Ta2Nb4C3N3 (Pm)

This crystal was built from TaNb2N3 (Cm; itself made from NbN by substitution) by making a 1 + 1 superlattice of N and C (010) planes ({11-20} on the underlying hexagonal axes).

Method
We optimised the atoms and lattice with plane-wave PBE in VASP, keeping the symmetry. For comparison we relaxed it with the machine-learned potential MACE-MPA-0.

Computing times, on virtual CPUs of a shared server
Method | k-points | One run
PBE (VASP) | 10×5×4 | 5.5 min on 2 CPUs
r2SCAN (VASP) | 10×5×4 | 4.5 min on 8 CPUs
MACE-MPA-0 | n/a | under 1 s on 1 CPU
One run is the wall time to compute the 12-atom cell from scratch, at fixed geometry with those k-points, plus any analysis of its bands, orbitals and charges, which differs between methods.

The density of states is a broadened average over interpolated bands, and can be 20% or more from the value at the Fermi level itself. The formation energy's elemental references include diamond-cubic C.

Properties
Property | Method and value
Formation energy (eV/atom) | PBE gives −0.720, MACE-MPA-0 gives −0.633
Volume per atom (Å³) | PBE gives 11.24, MACE-MPA-0 gives 11.30
Bulk modulus (GPa) | MACE-MPA-0 gives 328
Density of states within 0.4 eV of E_F (states/eV per atom) | PBE gives 0.53

It has no band gap in PBE, and the states at the Fermi level are mainly Nb d and Ta d.

Stability
At 0 K, MACE-MPA-0 finds no imaginary vibration in a supercell of 24 atoms.

Structure
data_Ta2Nb4C3N3
_symmetry_space_group_name_H-M 'Pm'
_symmetry_Int_Tables_number 6
_cell_length_a 5.938
_cell_length_b 3.012
_cell_length_c 7.745
_cell_angle_alpha 90
_cell_angle_beta 103.19
_cell_angle_gamma 90
loop_
_atom_site_label
_atom_site_fract_x
_atom_site_fract_y
_atom_site_fract_z
C1 0.2249 0 0.8878
N1 0.2227 0.5 0.3901
C2 0.5574 0 0.2218
N2 0.5548 0.5 0.7237
C3 0.889 0 0.5548
N3 0.8839 0.5 0.0554
Nb1 0.9444 0 0.2782
Nb2 0.9467 0.5 0.777
Nb3 0.2759 0 0.6114
Nb4 0.2786 0.5 0.1104
Ta1 0.6095 0 0.9454
Ta2 0.6121 0.5 0.4439